Relaxed structures: TiRu

The amount of Nb in TiRu was varied, by putting it in place of one Ru atom in cells of 32, 16 and 8 atoms. In each cell the atoms and the lattice relaxed.

Nb substituting for Ru in TiRu (Pm-3m), 6.25% Nb, relaxed in r2SCAN (our DFT code):
{"group": "Fm-3m", "cell": {"a": 12.304}, "sites": [["Nb", "4a", 0, 0, 0], ["Ru", "4b", 0, 0, 0.5], ["Ru", "8c", 0.25, 0.25, 0.25], ["Ru", "24d", 0, 0.25, 0.25], ["Ru", "24e", 0, 0, 0.2528], ["Ti", "32f", 0.1246, 0.1246, 0.3754], ["Ti", "32f", 0.1257, 0.1257, 0.1257]]}

Nb substituting for Ru in TiRu (Pm-3m), 6.25% Nb, relaxed in PBEsol (our DFT code):
{"group": "Fm-3m", "cell": {"a": 12.22}, "sites": [["Nb", "4a", 0, 0, 0], ["Ru", "4b", 0, 0, 0.5], ["Ru", "8c", 0.25, 0.25, 0.25], ["Ru", "24d", 0, 0.25, 0.25], ["Ru", "24e", 0, 0, 0.2526], ["Ti", "32f", 0.1246, 0.1246, 0.3754], ["Ti", "32f", 0.1257, 0.1257, 0.1257]]}

Nb substituting for Ru in TiRu (Pm-3m), 6.25% Nb, relaxed in HSE06 (our DFT code):
{"group": "Fm-3m", "cell": {"a": 12.259}, "sites": [["Nb", "4a", 0, 0, 0], ["Ru", "4b", 0, 0, 0.5], ["Ru", "8c", 0.25, 0.25, 0.25], ["Ru", "24d", 0, 0.25, 0.25], ["Ru", "24e", 0, 0, 0.2532], ["Ti", "32f", 0.1246, 0.1246, 0.3754], ["Ti", "32f", 0.1255, 0.1255, 0.1255]]}

Nb substituting for Ru in TiRu (Pm-3m), 12.5% Nb, relaxed in r2SCAN (our DFT code):
{"group": "Pm-3m", "cell": {"a": 6.173}, "sites": [["Nb", "1a", 0, 0, 0], ["Ru", "1b", 0.5, 0.5, 0.5], ["Ru", "3c", 0, 0.5, 0.5], ["Ru", "3d", 0, 0, 0.5], ["Ti", "8g", 0.252, 0.252, 0.252]]}

Nb substituting for Ru in TiRu (Pm-3m), 12.5% Nb, relaxed in PBEsol (our DFT code):
{"group": "Pm-3m", "cell": {"a": 6.13}, "sites": [["Nb", "1a", 0, 0, 0], ["Ru", "1b", 0.5, 0.5, 0.5], ["Ru", "3c", 0, 0.5, 0.5], ["Ru", "3d", 0, 0, 0.5], ["Ti", "8g", 0.2518, 0.2518, 0.2518]]}

Nb substituting for Ru in TiRu (Pm-3m), 12.5% Nb, relaxed in HSE06 (our DFT code):
{"group": "Pm-3m", "cell": {"a": 6.15}, "sites": [["Nb", "1a", 0, 0, 0], ["Ru", "1b", 0.5, 0.5, 0.5], ["Ru", "3c", 0, 0.5, 0.5], ["Ru", "3d", 0, 0, 0.5], ["Ti", "8g", 0.2517, 0.2517, 0.2517]]}

Nb substituting for Ru in TiRu (Pm-3m), 25% Nb, relaxed in r2SCAN (our DFT code):
{"group": "Im-3m", "cell": {"a": 6.215}, "sites": [["Nb", "2a", 0, 0, 0], ["Ru", "6b", 0, 0, 0.5], ["Ti", "8c", 0.25, 0.25, 0.25]]}

Nb substituting for Ru in TiRu (Pm-3m), 25% Nb, relaxed in PBEsol (our DFT code):
{"group": "Im-3m", "cell": {"a": 6.168}, "sites": [["Nb", "2a", 0, 0, 0], ["Ru", "6b", 0, 0, 0.5], ["Ti", "8c", 0.25, 0.25, 0.25]]}

Nb substituting for Ru in TiRu (Pm-3m), 25% Nb, relaxed in TPSS (VASP):
{"group": "Im-3m", "cell": {"a": 6.207}, "sites": [["Nb", "2a", 0, 0, 0], ["Ru", "6b", 0, 0, 0.5], ["Ti", "8c", 0.25, 0.25, 0.25]]}

Nb substituting for Ru in TiRu (Pm-3m), 25% Nb, relaxed in HSE06 (our DFT code):
{"group": "Im-3m", "cell": {"a": 6.196}, "sites": [["Nb", "2a", 0, 0, 0], ["Ru", "6b", 0, 0, 0.5], ["Ti", "8c", 0.25, 0.25, 0.25]]}
